Relaxed structures: SiSn

The crystal structure of SiSn at 2 GPa was changed from I-4m2 to wurtzite, zinc blende or CsCl type. The composition was held, and the atoms and the lattice relaxed at 2 GPa within each structure's symmetry.

SiSn (I-4m2), at 2 GPa, relaxed in LAK (VASP):
{"group": "I-4m2", "cell": {"a": 5.297, "c": 3.061}, "sites": [["Si", "2c", 0, 0.5, 0.25], ["Sn", "2a", 0, 0, 0]]}

SiSn (P63mc), at 2 GPa, relaxed in r2SCAN (VASP):
{"group": "P6_3mc", "cell": {"a": 4.196, "c": 6.924}, "sites": [["Si", "2b", "1/3", "2/3", 0.3749], ["Sn", "2b", "1/3", "2/3", 0.0011]]}

SiSn (F-43m), at 2 GPa, relaxed in r2SCAN (VASP):
{"group": "F-43m", "cell": {"a": 5.957}, "sites": [["Si", "4a", 0, 0, 0], ["Sn", "4d", 0.25, 0.25, 0.75]]}

SiSn (F-43m), at 2 GPa, relaxed in PBEsol (GPAW):
{"group": "F-43m", "cell": {"a": 5.933}, "sites": [["Si", "4a", 0, 0, 0], ["Sn", "4d", 0.25, 0.25, 0.75]]}

SiSn (F-43m), at 2 GPa, relaxed in LAK (VASP):
{"group": "F-43m", "cell": {"a": 6.037}, "sites": [["Si", "4a", 0, 0, 0], ["Sn", "4d", 0.25, 0.25, 0.75]]}

SiSn (Pm-3m), at 2 GPa, relaxed in r2SCAN (VASP):
{"group": "Pm-3m", "cell": {"a": 3.443}, "sites": [["Si", "1b", 0.5, 0.5, 0.5], ["Sn", "1a", 0, 0, 0]]}

SiSn (Pm-3m), at 2 GPa, relaxed in PBEsol (GPAW):
{"group": "Pm-3m", "cell": {"a": 3.413}, "sites": [["Si", "1b", 0.5, 0.5, 0.5], ["Sn", "1a", 0, 0, 0]]}

SiSn (Pm-3m), at 2 GPa, relaxed in LAK (VASP):
{"group": "Pm-3m", "cell": {"a": 3.45}, "sites": [["Si", "1b", 0.5, 0.5, 0.5], ["Sn", "1a", 0, 0, 0]]}
